PrNiGe (Pnma)

The starting structure is Materials Project mp-1103115.

VASP relaxed the atoms and the lattice in PBE, with PBE PAW potentials (Ni_pv, Ge_d, Pr_3), a 520 eV cutoff, Gaussian smearing of 0.1 eV and 4×6×4 k-points along the computed cell's own vectors. The spins are collinear and spin–orbit coupling is left out, so no moment has an orbital part. An atom's moment is the part within a sphere round it, so the atoms' moments needn't add up to the cell's.

Computing times, on virtual CPUs of a shared Intel Xeon server
Method | k-points | Work | Runs | Total CPU time
PBE (VASP) | 4×6×4 | 1 cell of 12 atoms, relaxed | 6 | 9.2 h
A total includes any relaxation, mostly from another method's geometry, and further runs for band edges, spin states, other properties or references, whose cells and meshes can differ.

The 4f electrons of Pr are frozen in the core, as in Pr³⁺, so no computed moment includes theirs. By Hund's rules the free ion has 3.2 μB, from spin and orbit together, and a crystal's field can lower that. The PBE formation energy is against the pure elements, each relaxed by the same method, and has no fitted corrections. In a test on known compounds, such values lay typically 0.05 eV per atom from measured enthalpies, and over 0.18 in one case of ten. It doesn't show whether the crystal is stable against other compounds.

The crystal is orthorhombic (Pnma). Its 12-atom cell in POSCAR format:
PrNiGe
1.0
7.3153 0 0
0 4.3813 0
0 0 7.3105
Ni Ge Pr
4 4 4
Direct
0.1852 0.25 0.0806
0.6852 0.25 0.4194
0.8148 0.75 0.9194
0.3148 0.75 0.5806
0.3104 0.25 0.4098
0.8104 0.25 0.0902
0.6896 0.75 0.5902
0.1896 0.75 0.9098
0.985 0.25 0.7005
0.485 0.25 0.7995
0.015 0.75 0.2995
0.515 0.75 0.2005

Spin moments in μB, without the 4f electrons of Pr, in the same order of atoms:
PBE: 0.00 0.00 0.00 0.00 0.00 0.00 0.00 0.00 0.00 0.00 0.00 0.00

Net spin moment of the 12-atom cell, without the 4f electrons of Pr: PBE gives 0.00 μB
Formation energy: PBE gives −0.675 eV/atom
Volume: PBE gives 19.53 Å³ per atom

In PBE the state given has no atom with a moment of 0.1 μB or more, and no gap or one of under 0.1 eV. Its spins started with sizes of 1.5 μB on Ni. The crystal was first relaxed from a start with parallel spins, and two other patterns of signs were then tried at that geometry. Both ended with much the same moments as the first. An order that wasn't tried may lie lower. The relaxation kept the symmetry of the atoms and their starting spins. Any distortions of under 0.02 Å were then averaged out.